V3Zn3B (Fd-3m)

The starting structure is that of Ti3Zn3C (Fd-3m), with Ti replaced by V, and C replaced by B.

Method
VASP relaxed the atoms and the lattice in PBE, with PBE PAW potentials (B, V_pv, Zn), a 520 eV cutoff, Gaussian smearing of 0.1 eV and 4×4×4 k-points along the computed cell's own vectors. The spins are collinear and spin–orbit coupling is left out, so no moment has an orbital part. An atom's moment is the part within a sphere round it, so the atoms' moments needn't add up to the cell's.

Computing times, on virtual CPUs of a shared Intel Xeon server
Method | k-points | Work | Runs | Total CPU time
PBE (VASP) | 4×4×4 | 1 cell of 28 atoms, relaxed | 5 | 6 h
A total includes any relaxation, mostly from another method's geometry, and further runs for band edges, spin states, other properties or references, whose cells and meshes can differ.

The PBE formation energy is against the pure elements, each relaxed by the same method, and has no fitted corrections. In a test on known compounds, such values lay typically 0.05 eV per atom from measured enthalpies, and over 0.18 in one case of ten. It doesn't show whether the crystal is stable against other compounds.

Results
Property | Method and value
Net spin moment of the 28-atom cell | PBE gives 0.00 μB
Formation energy | PBE gives −0.132 eV/atom
Volume | PBE gives 13.00 Å³ per atom

In PBE the state given has no atom with a moment of 0.1 μB or more, and no gap or one of under 0.1 eV. Its spins started with sizes of 2.5 μB on V. The crystal was first relaxed from a start with parallel spins, and two other patterns of signs were then tried at that geometry. Both ended with much the same moments as the first. An order that wasn't tried may lie lower. The relaxation kept the symmetry of the atoms and their starting spins. Any distortions of under 0.02 Å were then averaged out.

Structure
The crystal is cubic (Fd-3m). Its 28-atom cell in JSON:
{"lattice_angstrom": [[0.0, 5.6665, 5.6665], [5.6665, 0.0, 5.6665], [5.6665, 5.6665, 0.0]], "species": ["B", "B", "B", "B", "V", "V", "V", "V", "V", "V", "V", "V", "V", "V", "V", "V", "Zn", "Zn", "Zn", "Zn", "Zn", "Zn", "Zn", "Zn", "Zn", "Zn", "Zn", "Zn"], "fractional": [[0.625, 0.625, 0.125], [0.625, 0.125, 0.625], [0.125, 0.625, 0.625], [0.625, 0.625, 0.625], [0.9285, 0.9285, 0.5715], [0.5715, 0.9285, 0.5715], [0.9285, 0.5715, 0.5715], [0.5715, 0.5715, 0.9285], [0.9285, 0.5715, 0.9285], [0.5715, 0.9285, 0.9285], [0.3215, 0.3215, 0.6785], [0.6785, 0.3215, 0.6785], [0.3215, 0.6785, 0.6785], [0.6785, 0.6785, 0.3215], [0.3215, 0.6785, 0.3215], [0.6785, 0.3215, 0.3215], [0.3377, 0.3377, 0.9868], [0.3377, 0.9868, 0.3377], [0.9868, 0.3377, 0.3377], [0.3377, 0.3377, 0.3377], [0.9123, 0.9123, 0.2632], [0.9123, 0.2632, 0.9123], [0.2632, 0.9123, 0.9123], [0.9123, 0.9123, 0.9123], [0.125, 0.125, 0.625], [0.125, 0.625, 0.125], [0.625, 0.125, 0.125], [0.125, 0.125, 0.125]]}

Spin moments in μB, in the same order of atoms:
PBE: 0.00 0.00 0.00 0.00 0.00 0.00 0.00 0.00 0.00 0.00 0.00 0.00 0.00 0.00 0.00 0.00 0.00 0.00 0.00 0.00 0.00 0.00 0.00 0.00 0.00 0.00 0.00 0.00